Relaxed structures: Hf3TiO8

In Hf3TiO8, one Hf atom in 6 (8-fold site) was replaced by La, Ta or Bi. All runs used one cell of 24 atoms, in which the atoms and the lattice relaxed.

Hf3TiO8 (Fmm2), relaxed in PBE (Quantum ESPRESSO):
{"group": "Fmm2", "cell": {"a": 7.14, "b": 7.141, "c": 10.491}, "sites": [["Hf", "4a", 0, 0, 0.25], ["Hf", "8b", 0.25, 0.25, 0.5], ["O", "8c", 0, 0.207, 0.0923], ["O", "8c", 0, 0.2236, 0.8413], ["O", "8d", 0.207, 0, 0.4076], ["O", "8d", 0.2236, 0, 0.6587], ["Ti", "4a", 0, 0, 0.75]]}

La substituting for Hf (8-fold site) in Hf3TiO8 (Fmm2), 1 in 6, spin-polarized, relaxed in PBE (Quantum ESPRESSO):
{"group": "Amm2", "cell": {"a": 7.281, "b": 7.19, "c": 10.851}, "sites": [["Hf", "2a", 0, 0, 0.5045], ["Hf", "8f", 0.2495, 0.2474, 0.2474], ["La", "2b", 0.5, 0, 0.9954], ["O", "4c", 0.1912, 0, 0.341], ["O", "4c", 0.21, 0, 0.1078], ["O", "4c", 0.269, 0, 0.5791], ["O", "4c", 0.2753, 0, 0.8297], ["O", "4d", 0, 0.1988, 0.6676], ["O", "4d", 0, 0.2227, 0.9239], ["O", "4e", 0.5, 0.1972, 0.3928], ["O", "4e", 0.5, 0.24, 0.1574], ["Ti", "2a", 0, 0, 0.0088], ["Ti", "2b", 0.5, 0, 0.5029]]}

Ta substituting for Hf (8-fold site) in Hf3TiO8 (Fmm2), 1 in 6, spin-polarized, relaxed in PBE (Quantum ESPRESSO):
{"group": "Amm2", "cell": {"a": 7.283, "b": 6.972, "c": 10.423}, "sites": [["Hf", "2a", 0, 0, 0.4918], ["Hf", "8f", 0.2454, 0.2475, 0.7469], ["O", "4c", 0.2087, 0, 0.3416], ["O", "4c", 0.2439, 0, 0.086], ["O", "4c", 0.261, 0, 0.5963], ["O", "4c", 0.3076, 0, 0.8425], ["O", "4d", 0, 0.2174, 0.8978], ["O", "4d", 0, 0.2329, 0.6463], ["O", "4e", 0.5, 0.213, 0.1627], ["O", "4e", 0.5, 0.2282, 0.422], ["Ta", "2b", 0.5, 0, 0.001], ["Ti", "2a", 0, 0, 0.0111], ["Ti", "2b", 0.5, 0, 0.5181]]}

Bi substituting for Hf (8-fold site) in Hf3TiO8 (Fmm2), 1 in 6, spin-polarized, relaxed in PBE (Quantum ESPRESSO):
{"group": "Amm2", "cell": {"a": 7.299, "b": 7.107, "c": 10.712}, "sites": [["Bi", "2b", 0.5, 0, 0.9952], ["Hf", "2a", 0, 0, 0.5004], ["Hf", "8f", 0.2474, 0.2474, 0.2476], ["O", "4c", 0.1957, 0, 0.339], ["O", "4c", 0.2183, 0, 0.0997], ["O", "4c", 0.2686, 0, 0.5858], ["O", "4c", 0.282, 0, 0.8361], ["O", "4d", 0, 0.2062, 0.6619], ["O", "4d", 0, 0.2213, 0.9161], ["O", "4e", 0.5, 0.2058, 0.4013], ["O", "4e", 0.5, 0.2297, 0.1597], ["Ti", "2a", 0, 0, 0.0058], ["Ti", "2b", 0.5, 0, 0.5092]]}
